Crystal record: Sn3SiO (Cmcm)

Sn3SiO was modelled from Zr3SiO (Cmcm) by replacing Zr by Sn.

VASP relaxed the cell in r2SCAN, with PBE PAW potentials (O, Si, Sn_d), a 520 eV cutoff, Gaussian smearing of 0.1 eV. A copy was also relaxed with PBEsol (VASP) and the machine-learned potential MACE-MPA-0.

Computing times, on virtual CPUs of a shared AMD EPYC server
Method | k-points | One run
r2SCAN (VASP) | 10×10×4 | 3.4 min on 16 CPUs
PBEsol (VASP) | 10×10×4 | 3.3 min on 6 CPUs
SCAN+rVV10 (VASP) | 10×10×4 | 7.1 min on 8 CPUs
MACE-MPA-0 | n/a | under 1 s on 1 CPU
One run is the wall time to compute the 10-atom cell from scratch, at fixed geometry with those k-points, plus any analysis of its bands, orbitals and charges, which differs between methods.

A machine-learned potential finds that this structure, once disturbed, distorts and gains at least 106 meV per atom. The density of states is a broadened average over interpolated bands, and can be 20% or more from the value at the Fermi level itself.

Method | Formation energy (eV/atom) | Volume per atom (Å³) | Density of states at E_F (states/eV per atom)
r2SCAN | −0.008 | 20.52 | 0.33
PBEsol | −0.197 | 19.99 | 0.35
MACE-MPA-0 | −0.191 | 20.52 | n/a

It has no band gap in r2SCAN, and the states at the Fermi level are mainly Sn p and Sn s.

At 0 K, MACE-MPA-0 finds it unstable, with imaginary vibration at the zone centre (down to 228i cm⁻¹).

The crystal is orthorhombic (Cmcm). Its primitive cell in JSON:
{"lattice_angstrom": [[1.9371, -5.8829, 0.0], [1.9371, 5.8829, 0.0], [0.0, 0.0, 9.0035]], "species": ["O", "O", "Si", "Si", "Sn", "Sn", "Sn", "Sn", "Sn", "Sn"], "fractional": [[0.0, 0.0, 0.0], [0.0, 0.0, 0.5], [0.2812, 0.7188, 0.25], [0.7188, 0.2812, 0.75], [0.9469, 0.0531, 0.25], [0.0531, 0.9469, 0.75], [0.6426, 0.3574, 0.0761], [0.3574, 0.6426, 0.9239], [0.3574, 0.6426, 0.5761], [0.6426, 0.3574, 0.4239]]}